Tetragonal Mo2CuRh from first principles

Mo2CuRh was modelled from Mo2IrRh (P4/mmm) by replacing Ir by Cu.

How was it computed?
Structure relaxed by r2SCAN in our DFT code. Relaxed separately: PBEsol (our DFT code).

Computing times, on virtual CPUs of a shared AMD EPYC server
Method | k-points | One run
r2SCAN (our DFT code) | 10×10×9 | 24 s on 1 CPU
PBEsol (our DFT code) | 10×10×9 | 16 s on 1 CPU
MS2 (GPAW) | 10×10×9 | not given
HSE06 (our DFT code) | 8×8×7 | 46 s on 2 CPUs
One run is the wall time to compute the 4-atom cell from scratch, at fixed geometry with those k-points, plus any analysis of its bands, orbitals and charges, which differs between methods.

The plasma energy is the unscreened one, from the bands' slopes on the Fermi surface, which was sampled on a fine grid of its own, and not on the k-mesh. It is not the plasmon's energy, which is shifted by transitions between bands. Among metals that have been measured, Drude fits to optical data mostly come within 10% of such values for simple and noble metals. They are up to about 40% lower for transition metals and their compounds, and lower still for strongly correlated ones. The mean over directions is a root mean square. The resistivity is only the part that phonons cause in a perfect, ordered crystal, by the Boltzmann equation with harmonic phonons and no thermal expansion. In tests, half of 74 compounds measured 1.1 to 2 times r2SCAN's value, or 1.2 to 2.1 times PBEsol's, in part from their defects. A quarter measured more, carbides often several times as much, and a few about a third less than was computed. With a mean free path under about 3 nm a real metal's resistivity begins to saturate. That is left out, and may be why PBEsol puts titanium's and vanadium's about 25% high. The mean over directions is the inverse of the mean conductivity, and is near a polycrystal's value.

Where are the atoms?
{"space_group": "P4/mmm (No. 123)", "abc_angstrom": [3.758, 3.758, 3.978], "angles": [90, 90, 90], "sites": [["Mo", "2e", 0, 0.5, 0.5], ["Rh", "1a", 0, 0, 0], ["Cu", "1c", 0.5, 0.5, 0]]}

What does the calculation predict?
Property | r2SCAN | PBEsol
Formation energy (eV/atom) | 0.082 | 0.063
Volume per atom (Å³) | 14.04 | 13.81
Resistivity from phonons at 300 K (mean over directions), in μΩ cm | n/a | 30.1
Drude plasma energy (mean over directions), in eV | 6.18 | 6.15

It has no band gap in r2SCAN, and the states at the Fermi level are mainly Mo d and Rh d. It has none in HSE06 either.

What is known of its stability?
At 0 K, PBEsol finds no imaginary vibration in a supercell of 256 atoms, though the machine-learned potential PET-MAD-S 1.6 finds it unstable, with imaginary vibration in a supercell of 32 atoms (down to 74i cm⁻¹). In r2SCAN it is unstable against its elements.